Relaxed structures: PtSi4C4Sn

Biaxial strain was applied to PtSi4C4Sn in the (11-20) plane. Positive strain is tensile. Indices refer to the conventional cell of the ordered crystal (P3m1). The atoms and the rest of the lattice relaxed, so that the only stress is the imposed one.

PtSi4C4Sn (P3m1), relaxed in r2SCAN (our DFT code):
{"group": "P3m1", "cell": {"a": 3.185, "c": 14.497}, "sites": [["C", "1a", 0, 0, 0.5552], ["C", "1a", 0, 0, 0.8992], ["C", "1b", "1/3", "2/3", 0.7287], ["C", "1c", "2/3", "1/3", 0.3831], ["Pt", "1b", "1/3", "2/3", 0.1592], ["Si", "1a", 0, 0, 0.4261], ["Si", "1a", 0, 0, 0.7726], ["Si", "1b", "1/3", "2/3", 0.5992], ["Si", "1c", "2/3", "1/3", 0.2544], ["Sn", "1b", "1/3", "2/3", 0.9722]]}

PtSi4C4Sn (P3m1), relaxed in TM (VASP):
{"group": "P3m1", "cell": {"a": 3.158, "c": 14.519}, "sites": [["C", "1a", 0, 0, 0.5553], ["C", "1a", 0, 0, 0.898], ["C", "1b", "1/3", "2/3", 0.7281], ["C", "1c", "2/3", "1/3", 0.384], ["Pt", "1b", "1/3", "2/3", 0.1582], ["Si", "1a", 0, 0, 0.4266], ["Si", "1a", 0, 0, 0.7717], ["Si", "1b", "1/3", "2/3", 0.5989], ["Si", "1c", "2/3", "1/3", 0.2559], ["Sn", "1b", "1/3", "2/3", 0.9734]]}

PtSi4C4Sn (P3m1), relaxed in HSE12s+SOC (our DFT code):
{"group": "P3m1", "cell": {"a": 3.168, "c": 14.415}, "sites": [["C", "1a", 0, 0, 0.5557], ["C", "1a", 0, 0, 0.9], ["C", "1b", "1/3", "2/3", 0.7293], ["C", "1c", "2/3", "1/3", 0.3833], ["Pt", "1b", "1/3", "2/3", 0.1575], ["Si", "1a", 0, 0, 0.4265], ["Si", "1a", 0, 0, 0.7731], ["Si", "1b", "1/3", "2/3", 0.5998], ["Si", "1c", "2/3", "1/3", 0.2547], ["Sn", "1b", "1/3", "2/3", 0.9701]]}

PtSi4C4Sn (P3m1), relaxed in BLYP (SIESTA):
{"group": "P3m1", "cell": {"a": 3.267, "c": 14.829}, "sites": [["C", "1a", 0, 0, 0.5549], ["C", "1a", 0, 0, 0.8984], ["C", "1b", "1/3", "2/3", 0.7282], ["C", "1c", "2/3", "1/3", 0.3831], ["Pt", "1b", "1/3", "2/3", 0.1612], ["Si", "1a", 0, 0, 0.4259], ["Si", "1a", 0, 0, 0.7719], ["Si", "1b", "1/3", "2/3", 0.5987], ["Si", "1c", "2/3", "1/3", 0.2547], ["Sn", "1b", "1/3", "2/3", 0.9731]]}

PtSi4C4Sn (P3m1), +0.5% biaxial strain in the (11-20) plane, relaxed in r2SCAN (our DFT code):
{"group": "Cm", "cell": {"a": 5.545, "b": 3.176, "c": 14.569, "beta": 90.0}, "sites": [["C", "2a", 0.0002, 0, 0.4449], ["C", "2a", 0.1672, 0.5, 0.2714], ["C", "2a", 0.333, 0, 0.6169], ["C", "2a", 0.4991, 0.5, 0.1011], ["Pt", "2a", 0.1657, 0.5, 0.8404], ["Si", "2a", 0, 0, 0.5738], ["Si", "2a", 0, 0, 0.2274], ["Si", "2a", 0.1671, 0.5, 0.4008], ["Si", "2a", 0.3333, 0, 0.7454], ["Sn", "2a", 0.1676, 0.5, 0.0278]]}

PtSi4C4Sn (P3m1), +0.5% biaxial strain in the (11-20) plane, relaxed in PBEsol (our DFT code):
{"group": "Cm", "cell": {"a": 5.524, "b": 3.164, "c": 14.571, "beta": 90.0}, "sites": [["C", "2a", 0.0002, 0, 0.4448], ["C", "2a", 0.1674, 0.5, 0.2714], ["C", "2a", 0.3329, 0, 0.6168], ["C", "2a", 0.4991, 0.5, 0.101], ["Pt", "2a", 0.1655, 0.5, 0.8415], ["Si", "2a", 0, 0, 0.5738], ["Si", "2a", 0.0001, 0, 0.2276], ["Si", "2a", 0.1673, 0.5, 0.4009], ["Si", "2a", 0.3333, 0, 0.7453], ["Sn", "2a", 0.1676, 0.5, 0.0269]]}

PtSi4C4Sn (P3m1), +0.5% biaxial strain in the (11-20) plane, relaxed in TM (VASP):
{"group": "Cm", "cell": {"a": 5.498, "b": 3.148, "c": 14.591, "beta": 90.0}, "sites": [["C", "2a", 0.0001, 0, 0.4449], ["C", "2a", 0.1677, 0.5, 0.2721], ["C", "2a", 0.3325, 0, 0.6161], ["C", "2a", 0.4996, 0.5, 0.1022], ["Pt", "2a", 0.1651, 0.5, 0.8415], ["Si", "2a", 0.0003, 0, 0.2283], ["Si", "2a", 0.1672, 0.5, 0.401], ["Si", "2a", 0.3329, 0, 0.744], ["Si", "2a", 0.4997, 0.5, 0.5733], ["Sn", "2a", 0.1682, 0.5, 0.0265]]}

PtSi4C4Sn (P3m1), +0.5% biaxial strain in the (11-20) plane, relaxed in HSE06 (our DFT code):
{"group": "Cm", "cell": {"a": 5.527, "b": 3.165, "c": 14.525, "beta": 90.0}, "sites": [["C", "2a", 0.0001, 0, 0.4445], ["C", "2a", 0.1674, 0.5, 0.2709], ["C", "2a", 0.3327, 0, 0.6168], ["C", "2a", 0.4996, 0.5, 0.1003], ["Pt", "2a", 0.1652, 0.5, 0.8422], ["Si", "2a", 0.0002, 0, 0.2269], ["Si", "2a", 0.1672, 0.5, 0.4002], ["Si", "2a", 0.333, 0, 0.7452], ["Si", "2a", 0.4998, 0.5, 0.5734], ["Sn", "2a", 0.1681, 0.5, 0.0296]]}

PtSi4C4Sn (P3m1), +0.5% biaxial strain in the (11-20) plane, relaxed in HSE12s+SOC (our DFT code):
{"group": "Cm", "cell": {"a": 5.514, "b": 3.157, "c": 14.486, "beta": 90.0}, "sites": [["C", "2a", 0, 0, 0.4445], ["C", "2a", 0.1673, 0.5, 0.2709], ["C", "2a", 0.3327, 0, 0.6167], ["C", "2a", 0.4995, 0.5, 0.1003], ["Pt", "2a", 0.1654, 0.5, 0.8422], ["Si", "2a", 0.0001, 0, 0.2269], ["Si", "2a", 0.1671, 0.5, 0.4002], ["Si", "2a", 0.3332, 0, 0.7452], ["Si", "2a", 0.4998, 0.5, 0.5734], ["Sn", "2a", 0.1681, 0.5, 0.0298]]}

PtSi4C4Sn (P3m1), +0.5% biaxial strain in the (11-20) plane, relaxed in BLYP (SIESTA):
{"group": "Cm", "cell": {"a": 5.686, "b": 3.259, "c": 14.903, "beta": 90.0}, "sites": [["C", "2a", 0.0002, 0, 0.4452], ["C", "2a", 0.1672, 0.5, 0.272], ["C", "2a", 0.3331, 0, 0.6169], ["C", "2a", 0.4993, 0.5, 0.1019], ["Pt", "2a", 0.1657, 0.5, 0.8383], ["Si", "2a", 0.0002, 0, 0.2282], ["Si", "2a", 0.167, 0.5, 0.4014], ["Si", "2a", 0.3332, 0, 0.7451], ["Si", "2a", 0.4999, 0.5, 0.574], ["Sn", "2a", 0.1675, 0.5, 0.027]]}

PtSi4C4Sn (P3m1), +1% biaxial strain in the (11-20) plane, relaxed in r2SCAN (our DFT code):
{"group": "Cm", "cell": {"a": 5.573, "b": 3.168, "c": 14.642, "beta": 90.0}, "sites": [["C", "2a", 0.0004, 0, 0.445], ["C", "2a", 0.1678, 0.5, 0.2716], ["C", "2a", 0.3328, 0, 0.617], ["C", "2a", 0.4982, 0.5, 0.1013], ["Pt", "2a", 0.1649, 0.5, 0.84], ["Si", "2a", 0.0001, 0, 0.5737], ["Si", "2a", 0.0001, 0, 0.2275], ["Si", "2a", 0.1675, 0.5, 0.4008], ["Si", "2a", 0.3334, 0, 0.7453], ["Sn", "2a", 0.1682, 0.5, 0.0279]]}

PtSi4C4Sn (P3m1), +1% biaxial strain in the (11-20) plane, relaxed in PBEsol (our DFT code):
{"group": "Cm", "cell": {"a": 5.552, "b": 3.155, "c": 14.643, "beta": 90.0}, "sites": [["C", "2a", 0.0004, 0, 0.4449], ["C", "2a", 0.1681, 0.5, 0.2716], ["C", "2a", 0.3326, 0, 0.6169], ["C", "2a", 0.4982, 0.5, 0.1012], ["Pt", "2a", 0.1645, 0.5, 0.8412], ["Si", "2a", 0.0001, 0, 0.5737], ["Si", "2a", 0.0002, 0, 0.2276], ["Si", "2a", 0.1678, 0.5, 0.4009], ["Si", "2a", 0.3333, 0, 0.7452], ["Sn", "2a", 0.1682, 0.5, 0.0269]]}

PtSi4C4Sn (P3m1), +1% biaxial strain in the (11-20) plane, relaxed in TM (VASP):
{"group": "Cm", "cell": {"a": 5.525, "b": 3.139, "c": 14.664, "beta": 90.0}, "sites": [["C", "2a", 0.0027, 0, 0.1026], ["C", "2a", 0.169, 0.5, 0.2722], ["C", "2a", 0.33, 0, 0.616], ["C", "2a", 0.4992, 0.5, 0.4448], ["Pt", "2a", 0.1618, 0.5, 0.8413], ["Si", "2a", 0.0014, 0, 0.2283], ["Si", "2a", 0.167, 0.5, 0.4009], ["Si", "2a", 0.3306, 0, 0.7438], ["Si", "2a", 0.4979, 0.5, 0.5731], ["Sn", "2a", 0.1737, 0.5, 0.027]]}

PtSi4C4Sn (P3m1), +1% biaxial strain in the (11-20) plane, relaxed in HSE06 (our DFT code):
{"group": "Cm", "cell": {"a": 5.554, "b": 3.154, "c": 14.597, "beta": 90.0}, "sites": [["C", "2a", 0.0002, 0, 0.4446], ["C", "2a", 0.1677, 0.5, 0.2712], ["C", "2a", 0.3325, 0, 0.6168], ["C", "2a", 0.4985, 0.5, 0.1007], ["Pt", "2a", 0.1646, 0.5, 0.8416], ["Si", "2a", 0.1675, 0.5, 0.4003], ["Si", "2a", 0.3334, 0, 0.745], ["Si", "2a", 0.4999, 0.5, 0.2271], ["Si", "2a", 0.4999, 0.5, 0.5733], ["Sn", "2a", 0.1693, 0.5, 0.0293]]}

PtSi4C4Sn (P3m1), +1% biaxial strain in the (11-20) plane, relaxed in HSE12s+SOC (our DFT code):
{"group": "Cm", "cell": {"a": 5.542, "b": 3.147, "c": 14.558, "beta": 90.0}, "sites": [["C", "2a", 0.0002, 0, 0.4446], ["C", "2a", 0.1679, 0.5, 0.2711], ["C", "2a", 0.3324, 0, 0.6168], ["C", "2a", 0.4987, 0.5, 0.1006], ["Pt", "2a", 0.1643, 0.5, 0.8417], ["Si", "2a", 0.0001, 0, 0.2271], ["Si", "2a", 0.1675, 0.5, 0.4003], ["Si", "2a", 0.3331, 0, 0.745], ["Si", "2a", 0.4998, 0.5, 0.5733], ["Sn", "2a", 0.1692, 0.5, 0.0296]]}

PtSi4C4Sn (P3m1), +1% biaxial strain in the (11-20) plane, relaxed in BLYP (SIESTA):
{"group": "Cm", "cell": {"a": 5.714, "b": 3.253, "c": 14.977, "beta": 90.0}, "sites": [["C", "2a", 0.0004, 0, 0.4453], ["C", "2a", 0.1677, 0.5, 0.2723], ["C", "2a", 0.333, 0, 0.6169], ["C", "2a", 0.4985, 0.5, 0.1022], ["Pt", "2a", 0.1649, 0.5, 0.8378], ["Si", "2a", 0.0004, 0, 0.2283], ["Si", "2a", 0.1672, 0.5, 0.4014], ["Si", "2a", 0.3333, 0, 0.7449], ["Si", "2a", 0.5, 0.5, 0.5738], ["Sn", "2a", 0.168, 0.5, 0.0271]]}

PtSi4C4Sn (P3m1), +1.5% biaxial strain in the (11-20) plane, relaxed in r2SCAN (our DFT code):
{"group": "Cm", "cell": {"a": 5.6, "b": 3.16, "c": 14.714, "beta": 90.0}, "sites": [["C", "2a", 0.0006, 0, 0.4451], ["C", "2a", 0.1682, 0.5, 0.2718], ["C", "2a", 0.3327, 0, 0.617], ["C", "2a", 0.4974, 0.5, 0.1016], ["Pt", "2a", 0.1642, 0.5, 0.8396], ["Si", "2a", 0.0001, 0, 0.5735], ["Si", "2a", 0.0002, 0, 0.2276], ["Si", "2a", 0.1679, 0.5, 0.4008], ["Si", "2a", 0.3335, 0, 0.7451], ["Sn", "2a", 0.1687, 0.5, 0.028]]}

PtSi4C4Sn (P3m1), +1.5% biaxial strain in the (11-20) plane, relaxed in PBEsol (our DFT code):
{"group": "Cm", "cell": {"a": 5.579, "b": 3.146, "c": 14.716, "beta": 90.0}, "sites": [["C", "2a", 0.0006, 0, 0.445], ["C", "2a", 0.1687, 0.5, 0.2717], ["C", "2a", 0.3323, 0, 0.6169], ["C", "2a", 0.4973, 0.5, 0.1014], ["Pt", "2a", 0.1636, 0.5, 0.8408], ["Si", "2a", 0.0002, 0, 0.5736], ["Si", "2a", 0.0003, 0, 0.2276], ["Si", "2a", 0.1683, 0.5, 0.4008], ["Si", "2a", 0.3333, 0, 0.7451], ["Sn", "2a", 0.1687, 0.5, 0.027]]}

PtSi4C4Sn (P3m1), +1.5% biaxial strain in the (11-20) plane, relaxed in TM (VASP):
{"group": "Cm", "cell": {"a": 5.552, "b": 3.13, "c": 14.737, "beta": 90.0}, "sites": [["C", "2a", 0.0013, 0, 0.1027], ["C", "2a", 0.1696, 0.5, 0.2723], ["C", "2a", 0.3299, 0, 0.6161], ["C", "2a", 0.4994, 0.5, 0.4449], ["Pt", "2a", 0.1612, 0.5, 0.8409], ["Si", "2a", 0.0014, 0, 0.2284], ["Si", "2a", 0.1676, 0.5, 0.4009], ["Si", "2a", 0.3309, 0, 0.7438], ["Si", "2a", 0.4981, 0.5, 0.573], ["Sn", "2a", 0.1738, 0.5, 0.0269]]}

PtSi4C4Sn (P3m1), +1.5% biaxial strain in the (11-20) plane, relaxed in HSE06 (our DFT code):
{"group": "Cm", "cell": {"a": 5.582, "b": 3.145, "c": 14.67, "beta": 90.0}, "sites": [["C", "2a", 0.0003, 0, 0.4448], ["C", "2a", 0.168, 0.5, 0.2714], ["C", "2a", 0.3323, 0, 0.6168], ["C", "2a", 0.4975, 0.5, 0.101], ["Pt", "2a", 0.164, 0.5, 0.8411], ["Si", "2a", 0.1678, 0.5, 0.4004], ["Si", "2a", 0.3338, 0, 0.7449], ["Si", "2a", 0.4997, 0.5, 0.2272], ["Si", "2a", 0.5, 0.5, 0.5732], ["Sn", "2a", 0.1701, 0.5, 0.0292]]}

PtSi4C4Sn (P3m1), +1.5% biaxial strain in the (11-20) plane, relaxed in HSE12s+SOC (our DFT code):
{"group": "Cm", "cell": {"a": 5.569, "b": 3.139, "c": 14.63, "beta": 90.0}, "sites": [["C", "2a", 0.0004, 0, 0.4447], ["C", "2a", 0.1685, 0.5, 0.2713], ["C", "2a", 0.3321, 0, 0.6168], ["C", "2a", 0.4981, 0.5, 0.1009], ["Pt", "2a", 0.1632, 0.5, 0.8412], ["Si", "2a", 0.0003, 0, 0.2271], ["Si", "2a", 0.168, 0.5, 0.4003], ["Si", "2a", 0.3328, 0, 0.7448], ["Si", "2a", 0.4998, 0.5, 0.5732], ["Sn", "2a", 0.1701, 0.5, 0.0296]]}

PtSi4C4Sn (P3m1), +1.5% biaxial strain in the (11-20) plane, relaxed in BLYP (SIESTA):
{"group": "Cm", "cell": {"a": 5.743, "b": 3.247, "c": 15.051, "beta": 90.0}, "sites": [["C", "2a", 0.0005, 0, 0.4454], ["C", "2a", 0.1679, 0.5, 0.2724], ["C", "2a", 0.333, 0, 0.6168], ["C", "2a", 0.4977, 0.5, 0.1025], ["Pt", "2a", 0.1644, 0.5, 0.8373], ["Si", "2a", 0, 0, 0.5737], ["Si", "2a", 0.0004, 0, 0.2284], ["Si", "2a", 0.1674, 0.5, 0.4014], ["Si", "2a", 0.3336, 0, 0.7447], ["Sn", "2a", 0.1683, 0.5, 0.0273]]}

PtSi4C4Sn (P3m1), +1.5% biaxial strain in the (11-20) plane, other dimensions held, relaxed in r2SCAN (our DFT code):
{"group": "Cm", "cell": {"a": 5.6, "b": 3.185, "c": 14.714, "beta": 90.0}, "sites": [["C", "2a", 0.0004, 0, 0.4451], ["C", "2a", 0.1676, 0.5, 0.2717], ["C", "2a", 0.3329, 0, 0.617], ["C", "2a", 0.4983, 0.5, 0.1015], ["Pt", "2a", 0.1651, 0.5, 0.8393], ["Si", "2a", 0.0001, 0, 0.2275], ["Si", "2a", 0.0001, 0, 0.5737], ["Si", "2a", 0.1674, 0.5, 0.4008], ["Si", "2a", 0.3335, 0, 0.7453], ["Sn", "2a", 0.1681, 0.5, 0.0282]]}

PtSi4C4Sn (P3m1), +1.5% biaxial strain in the (11-20) plane, other dimensions held, relaxed in PBEsol (our DFT code):
{"group": "Cm", "cell": {"a": 5.579, "b": 3.174, "c": 14.716, "beta": 90.0}, "sites": [["C", "2a", 0.0004, 0, 0.445], ["C", "2a", 0.1679, 0.5, 0.2716], ["C", "2a", 0.3327, 0, 0.617], ["C", "2a", 0.4983, 0.5, 0.1013], ["Pt", "2a", 0.1648, 0.5, 0.8405], ["Si", "2a", 0.0001, 0, 0.5738], ["Si", "2a", 0.0002, 0, 0.2276], ["Si", "2a", 0.1676, 0.5, 0.4009], ["Si", "2a", 0.3333, 0, 0.7453], ["Sn", "2a", 0.1681, 0.5, 0.0271]]}

PtSi4C4Sn (P3m1), +1.5% biaxial strain in the (11-20) plane, other dimensions held, relaxed in HSE06 (our DFT code):
{"group": "Cm", "cell": {"a": 5.582, "b": 3.175, "c": 14.67, "beta": 90.0}, "sites": [["C", "2a", 0.0001, 0, 0.4447], ["C", "2a", 0.1674, 0.5, 0.2712], ["C", "2a", 0.3327, 0, 0.6168], ["C", "2a", 0.4986, 0.5, 0.1008], ["Pt", "2a", 0.1651, 0.5, 0.8409], ["Si", "2a", 0.1673, 0.5, 0.4004], ["Si", "2a", 0.3336, 0, 0.745], ["Si", "2a", 0.4997, 0.5, 0.2271], ["Si", "2a", 0.4999, 0.5, 0.5733], ["Sn", "2a", 0.169, 0.5, 0.0297]]}

PtSi4C4Sn (P3m1), +1.5% biaxial strain in the (11-20) plane, other dimensions held, relaxed in HSE12s+SOC (our DFT code):
{"group": "Cm", "cell": {"a": 5.569, "b": 3.168, "c": 14.63, "beta": 90.0}, "sites": [["C", "2a", 0.0002, 0, 0.4446], ["C", "2a", 0.1677, 0.5, 0.2712], ["C", "2a", 0.3326, 0, 0.6168], ["C", "2a", 0.4989, 0.5, 0.1007], ["Pt", "2a", 0.1646, 0.5, 0.8409], ["Si", "2a", 0.0001, 0, 0.2271], ["Si", "2a", 0.1673, 0.5, 0.4003], ["Si", "2a", 0.3332, 0, 0.745], ["Si", "2a", 0.4998, 0.5, 0.5733], ["Sn", "2a", 0.169, 0.5, 0.03]]}

PtSi4C4Sn (P3m1), +1.5% biaxial strain in the (11-20) plane, other dimensions held, relaxed in BLYP (SIESTA):
{"group": "Cm", "cell": {"a": 5.743, "b": 3.267, "c": 15.051, "beta": 90.0}, "sites": [["C", "2a", 0.0004, 0, 0.4454], ["C", "2a", 0.1675, 0.5, 0.2724], ["C", "2a", 0.3332, 0, 0.6169], ["C", "2a", 0.4984, 0.5, 0.1024], ["Pt", "2a", 0.1651, 0.5, 0.8371], ["Si", "2a", 0, 0, 0.5738], ["Si", "2a", 0.0002, 0, 0.2284], ["Si", "2a", 0.1671, 0.5, 0.4014], ["Si", "2a", 0.3336, 0, 0.7448], ["Sn", "2a", 0.1679, 0.5, 0.0274]]}
